Relaxed structures: Co2Pt3Ni

Films of Co2Pt3Ni with (0001) faces were cut to different thicknesses. Each has the bulk's composition, and bare surfaces. The in-plane lattice was held at the bulk's, and all atoms relaxed.

Co2Pt3Ni (P-3m1), spin-polarized, relaxed in r2SCAN:
{"group": "P-3m1", "cell": {"a": 5.321, "c": 6.534}, "sites": [["Co", "1a", 0, 0, 0], ["Co", "3e", 0, 0.5, 0], ["Ni", "2d", "1/3", "2/3", 0.3192], ["Pt", "6i", 0.1674, 0.3348, 0.6808]]}

Co2Pt3Ni (P-3m1), spin-polarized, relaxed in PBEsol:
{"group": "P-3m1", "cell": {"a": 5.292, "c": 6.445}, "sites": [["Co", "1a", 0, 0, 0], ["Co", "3e", 0, 0.5, 0], ["Ni", "2d", "1/3", "2/3", 0.3188], ["Pt", "6i", 0.1674, 0.3348, 0.68]]}

Co2Pt3Ni (P-3m1), spin-polarized, relaxed in r2SCAN+rVV10:
{"group": "P-3m1", "cell": {"a": 5.302, "c": 6.503}, "sites": [["Co", "1a", 0, 0, 0], ["Co", "3e", 0, 0.5, 0], ["Ni", "2d", "1/3", "2/3", 0.3194], ["Pt", "6i", 0.1674, 0.3348, 0.6804]]}

The (0001) surface of Co2Pt3Ni (P-3m1), 6.4 Å film, spin-polarized, relaxed in r2SCAN:
12
Lattice="5.3206 0 0 -2.6603 4.6078 0 0 0 17.124" pbc="T T F"
Pt 0 1.536 6.476
Pt -1.33 3.84 6.476
Pt 1.33 3.84 6.476
Ni 2.66 1.536 6.555
Co 0 0 8.562
Co 2.66 0 8.562
Co -1.33 2.304 8.562
Co 1.33 2.304 8.562
Pt 1.33 0.768 10.648
Pt 3.99 0.768 10.648
Ni 0 3.072 10.569
Pt 2.66 3.072 10.648

The (0001) surface of Co2Pt3Ni (P-3m1), 6.4 Å film, spin-polarized, relaxed in PBEsol:
12
Lattice="5.2917 0 0 -2.6458 4.5827 0 0 0 17.124" pbc="T T F"
Pt 0 1.528 6.506
Pt -1.322 3.818 6.506
Pt 1.322 3.818 6.506
Ni 2.646 1.528 6.585
Co 0 0 8.562
Co 2.646 0 8.562
Co -1.323 2.291 8.562
Co 1.323 2.291 8.562
Ni 0 3.055 10.539
Pt 1.324 0.764 10.618
Pt 3.968 0.764 10.618
Pt 2.646 3.054 10.618

The (0001) surface of Co2Pt3Ni (P-3m1), 6.4 Å film, spin-polarized, relaxed in r2SCAN+rVV10:
12
Lattice="5.3022 0 0 -2.6511 4.5919 0 0 0 17.124" pbc="T T F"
Pt 0 1.531 6.481
Pt -1.325 3.826 6.481
Pt 1.325 3.826 6.481
Ni 2.651 1.531 6.558
Co 0 0 8.562
Co 2.651 0 8.562
Co -1.326 2.296 8.562
Co 1.326 2.296 8.562
Pt 1.326 0.765 10.643
Pt 3.976 0.765 10.643
Ni 0 3.061 10.566
Pt 2.651 3.061 10.643

The (0001) surface of Co2Pt3Ni (P-3m1), 12.9 Å film, spin-polarized, relaxed in r2SCAN:
24
Lattice="5.3206 0 0 -2.6603 4.6078 0 0 0 23.5686" pbc="T T F"
Pt 0 1.536 6.423
Pt -1.33 3.84 6.423
Pt 1.33 3.84 6.423
Ni 2.66 1.536 6.499
Co 0 0 8.509
Co 2.66 0.006 8.505
Co 1.336 2.301 8.505
Co 3.985 2.301 8.505
Pt 1.337 0.772 10.603
Pt 3.984 0.772 10.603
Ni 0 3.072 10.589
Pt 2.66 3.064 10.603
Pt 0 1.544 12.966
Ni 2.66 1.536 12.98
Pt -1.324 3.836 12.966
Pt 1.324 3.836 12.966
Co 0 0 15.06
Co -1.325 2.307 15.064
Co 1.325 2.307 15.064
Co 0 4.602 15.064
Pt 1.33 0.768 17.146
Pt 3.99 0.768 17.146
Ni 0 3.072 17.07
Pt 2.66 3.072 17.146

The (0001) surface of Co2Pt3Ni (P-3m1), 12.9 Å film, spin-polarized, relaxed in PBEsol:
24
Lattice="5.2917 0 0 -2.6458 4.5827 0 0 0 23.5686" pbc="T T F"
Pt 0 1.527 6.503
Pt -1.323 3.819 6.503
Pt 1.323 3.819 6.503
Ni 2.646 1.528 6.594
Co 0 0 8.564
Co -1.311 2.298 8.565
Co 1.311 2.298 8.565
Co 0 4.569 8.565
Pt 1.33 0.768 10.622
Pt 3.962 0.768 10.622
Pt 2.646 3.047 10.622
Ni 0 3.055 10.625
Pt 0 1.535 12.946
Ni 2.646 1.528 12.944
Pt -1.316 3.815 12.946
Pt 1.316 3.815 12.946
Co 0 0 15.005
Co 2.646 0.014 15.004
Co 1.335 2.285 15.004
Co 3.957 2.285 15.004
Ni 0 3.055 16.974
Pt 1.323 0.764 17.065
Pt 3.969 0.764 17.065
Pt 2.646 3.055 17.065

The (0001) surface of Co2Pt3Ni (P-3m1), 12.9 Å film, spin-polarized, relaxed in r2SCAN+rVV10:
24
Lattice="5.3022 0 0 -2.6511 4.5919 0 0 0 23.5686" pbc="T T F"
Pt 0 1.531 6.443
Pt -1.325 3.826 6.443
Pt 1.325 3.826 6.443
Ni 2.651 1.531 6.517
Co 0 0 8.524
Co 2.651 0.006 8.519
Co 1.33 2.293 8.519
Co 3.972 2.293 8.519
Pt 1.332 0.769 10.611
Pt 3.97 0.769 10.611
Ni 0 3.061 10.597
Pt 2.651 3.054 10.611
Pt 0 1.538 12.958
Ni 2.651 1.531 12.972
Pt -1.319 3.823 12.958
Pt 1.319 3.823 12.958
Co 0 0 15.045
Co -1.321 2.299 15.05
Co 1.321 2.299 15.05
Co 0 4.586 15.05
Pt 1.326 0.765 17.126
Pt 3.977 0.765 17.126
Ni 0 3.061 17.051
Pt 2.651 3.061 17.126

The (0001) surface of Co2Pt3Ni (P-3m1), 19.3 Å film, spin-polarized, relaxed in r2SCAN:
36
Lattice="5.3206 0 0 -2.6603 4.6078 0 0 0 30.0132" pbc="T T F"
Pt 0 1.536 6.379
Pt -1.33 3.84 6.379
Pt 1.33 3.84 6.379
Ni 2.66 1.536 6.452
Co 0 0 8.465
Co 2.66 0.005 8.458
Co 1.335 2.301 8.458
Co 3.986 2.301 8.458
Ni 0 3.072 10.542
Pt 1.337 0.772 10.556
Pt 3.984 0.772 10.556
Pt 2.66 3.064 10.556
Pt 0 1.543 12.919
Ni 2.66 1.536 12.921
Pt -1.324 3.837 12.919
Pt 1.324 3.837 12.919
Co 0 0 15.007
Co 2.66 0 15.007
Co -1.33 2.304 15.007
Co 1.33 2.304 15.007
Pt 1.336 0.771 17.094
Pt 3.985 0.771 17.094
Ni 0 3.072 17.092
Pt 2.66 3.065 17.094
Pt 0 1.544 19.457
Ni 2.66 1.536 19.471
Pt -1.323 3.836 19.457
Pt 1.323 3.836 19.457
Co 0 0 21.548
Co -1.326 2.306 21.555
Co 1.326 2.306 21.555
Co 0 4.603 21.555
Pt 1.33 0.768 23.635
Pt 3.99 0.768 23.635
Ni 0 3.072 23.561
Pt 2.66 3.072 23.635

The (0001) surface of Co2Pt3Ni (P-3m1), 19.3 Å film, spin-polarized, relaxed in PBEsol:
36
Lattice="5.2917 0 0 -2.6458 4.5827 0 0 0 30.0132" pbc="T T F"
Pt 0 1.528 6.501
Pt -1.323 3.819 6.501
Pt 1.323 3.819 6.501
Ni 2.646 1.528 6.594
Co 0 0 8.562
Co -1.31 2.299 8.564
Co 1.31 2.299 8.564
Co 0 4.568 8.564
Pt 1.33 0.768 10.621
Pt 3.962 0.768 10.621
Pt 2.646 3.047 10.621
Ni 0 3.055 10.626
Pt 0 1.534 12.944
Pt -1.317 3.816 12.944
Pt 1.317 3.816 12.944
Ni 2.646 1.528 12.953
Co 0 0 15.007
Co 2.646 0 15.007
Co -1.323 2.291 15.007
Co 1.323 2.291 15.007
Pt 1.328 0.767 17.069
Pt 3.963 0.767 17.069
Pt 2.646 3.049 17.069
Ni 0 3.055 17.06
Pt 0 1.535 19.392
Ni 2.646 1.528 19.387
Pt -1.316 3.815 19.392
Pt 1.316 3.815 19.392
Co 2.646 0.014 21.449
Co 1.335 2.284 21.449
Co 3.956 2.284 21.449
Co 0 0 21.451
Ni 0 3.055 23.419
Pt 1.323 0.764 23.512
Pt 3.969 0.764 23.512
Pt 2.646 3.055 23.512

The (0001) surface of Co2Pt3Ni (P-3m1), 19.3 Å film, spin-polarized, relaxed in r2SCAN+rVV10:
36
Lattice="5.3022 0 0 -2.6511 4.5919 0 0 0 30.0132" pbc="T T F"
Pt 0 1.531 6.413
Pt -1.325 3.826 6.413
Pt 1.325 3.826 6.413
Ni 2.651 1.531 6.487
Co 0 0 8.495
Co 2.651 0.003 8.487
Co 1.328 2.294 8.487
Co 3.974 2.294 8.487
Pt 1.332 0.769 10.579
Pt 3.97 0.769 10.579
Ni 0 3.061 10.567
Pt 2.651 3.053 10.579
Pt 0 1.537 12.926
Ni 2.651 1.531 12.929
Pt -1.32 3.823 12.926
Pt 1.32 3.823 12.926
Co 0 0 15.007
Co 2.651 0 15.007
Co -1.326 2.296 15.007
Co 1.326 2.296 15.007
Pt 1.331 0.769 17.087
Pt 3.971 0.769 17.087
Ni 0 3.061 17.085
Pt 2.651 3.054 17.087
Pt 0 1.538 19.434
Ni 2.651 1.531 19.446
Pt -1.319 3.823 19.434
Pt 1.319 3.823 19.434
Co 0 0 21.519
Co -1.323 2.298 21.526
Co 1.323 2.298 21.526
Co 0 4.589 21.526
Ni 0 3.061 23.526
Pt 1.326 0.765 23.6
Pt 3.977 0.765 23.6
Pt 2.651 3.061 23.6
